Trigonal VW2MoS8 from first principles

VW2MoS8 was modelled from TaW2MoS8 (P3m1; itself made from MoS2 by substitution) by replacing Ta by V.

The geometry is from PBE+D3(BJ) (GPAW, 500 eV cutoff) under symmetry constraints. Single-point runs followed with LDA (VASP).

Computing times, on virtual CPUs of a shared server
Method | k-points | One run
PBE+D3(BJ) (GPAW) | 11×11×1 | 2.2 min on 8 CPUs
LDA (VASP) | 11×11×1 | not given
TPSS (VASP) | 11×11×1 | not given
One run is the wall time to compute the 12-atom cell from scratch, at fixed geometry with those k-points, plus any analysis of its bands, orbitals and charges, which differs between methods.

The density of states is a broadened average over interpolated bands, and can be 20% or more from the value at the Fermi level itself. The formation energy's elemental references include the S8 molecule. The spins were started parallel, and another order may lie lower.

{"space_group": "P3m1 (No. 156)", "abc_angstrom": [3.15, 3.15, 23.929], "angles": [90, 90, 120], "sites": [["S", "1b", 0.3333, 0.6667, 0.3071], ["S", "1a", 0, 0, 0.1875], ["S", "1b", 0.3333, 0.6667, 0.4378], ["S", "1a", 0, 0, 0.0633], ["S", "1b", 0.3333, 0.6667, 0.8116], ["S", "1a", 0, 0, 0.6905], ["S", "1b", 0.3333, 0.6667, 0.9433], ["S", "1a", 0, 0, 0.5588], ["Mo", "1a", 0, 0, 0.3725], ["V", "1b", 0.3333, 0.6667, 0.1254], ["W", "1b", 0.3333, 0.6667, 0.6247], ["W", "1a", 0, 0, 0.8775]]}

Method | Formation energy (eV/atom) | Spin moment per atom (μB) | Volume per atom (Å³) | Density of states within 0.4 eV of E_F (states/eV per atom)
PBE+D3(BJ) | −0.986 | 0.07 | 17.14 | 0.15
LDA | n/a | 0.00 | n/a | 0.21

It has no band gap in PBE+D3(BJ), and the states at the Fermi level are mainly V d.